Relaxed structures: Fe7Co

In Fe7Co, one Co atom in 4 was replaced by Pt or Au. All runs used one cell of 32 atoms, in which the atoms and the lattice relaxed.

Fe7Co (Fmmm), spin-polarized, relaxed in r2SCAN (doubtful):
{"group": "Fmmm", "cell": {"a": 4.859, "b": 8.035, "c": 9.733}, "sites": [["Co", "4a", 0, 0, 0], ["Fe", "4b", 0, 0, 0.5], ["Fe", "8i", 0, 0, 0.2462], ["Fe", "16j", 0.25, 0.25, 0.1253]]}

Pt substituting for Co in Fe7Co (Fmmm), 1 in 4, spin-polarized, relaxed in PBEsol (doubtful):
{"group": "Immm", "cell": {"a": 7.077, "b": 9.653, "c": 9.66}, "sites": [["Co", "2d", 0, 0.5, 0], ["Co", "4h", 0, 0.2488, 0.5], ["Fe", "2b", 0, 0.5, 0.5], ["Fe", "2c", 0, 0, 0.5], ["Fe", "4g", 0, 0.2563, 0], ["Fe", "4i", 0, 0, 0.2565], ["Fe", "4j", 0, 0.5, 0.2488], ["Fe", "8l", 0, 0.2493, 0.2491], ["Fe", "16o", 0.2435, 0.3716, 0.3716], ["Fe", "16o", 0.2498, 0.375, 0.1247], ["Pt", "2a", 0, 0, 0]]}

Pt substituting for Co in Fe7Co (Fmmm), 1 in 4, spin-polarized, relaxed in r2SCAN (doubtful):
{"group": "Immm", "cell": {"a": 8.045, "b": 9.79, "c": 9.81}, "sites": [["Co", "2d", 0, 0.5, 0], ["Co", "4h", 0, 0.2486, 0.5], ["Fe", "2b", 0, 0.5, 0.5], ["Fe", "2c", 0, 0, 0.5], ["Fe", "4g", 0, 0.2592, 0], ["Fe", "4i", 0, 0, 0.2557], ["Fe", "4j", 0, 0.5, 0.2452], ["Fe", "8l", 0, 0.2512, 0.2551], ["Fe", "16o", 0.2481, 0.3734, 0.373], ["Fe", "16o", 0.2499, 0.375, 0.125], ["Pt", "2a", 0, 0, 0]]}

Au substituting for Co in Fe7Co (Fmmm), 1 in 4, spin-polarized, relaxed in PBEsol (doubtful):
{"group": "Immm", "cell": {"a": 7.022, "b": 9.731, "c": 9.744}, "sites": [["Au", "2a", 0, 0, 0], ["Co", "2d", 0, 0.5, 0], ["Co", "4h", 0, 0.2453, 0.5], ["Fe", "2b", 0, 0.5, 0.5], ["Fe", "2c", 0, 0, 0.5], ["Fe", "4g", 0, 0.2586, 0], ["Fe", "4i", 0, 0, 0.259], ["Fe", "4j", 0, 0.5, 0.2466], ["Fe", "8l", 0, 0.2475, 0.2495], ["Fe", "16o", 0.2395, 0.3705, 0.3707], ["Fe", "16o", 0.2489, 0.3751, 0.1238]]}

Au substituting for Co in Fe7Co (Fmmm), 1 in 4, spin-polarized, relaxed in r2SCAN (doubtful):
{"group": "Immm", "cell": {"a": 8.048, "b": 9.808, "c": 9.838}, "sites": [["Au", "2a", 0, 0, 0], ["Co", "2d", 0, 0.5, 0], ["Co", "4h", 0, 0.2485, 0.5], ["Fe", "2b", 0, 0.5, 0.5], ["Fe", "2c", 0, 0, 0.5], ["Fe", "4g", 0, 0.2618, 0], ["Fe", "4i", 0, 0, 0.2583], ["Fe", "4j", 0, 0.5, 0.2448], ["Fe", "8l", 0, 0.2513, 0.2553], ["Fe", "16o", 0.2476, 0.373, 0.3724], ["Fe", "16o", 0.2499, 0.3753, 0.1248]]}
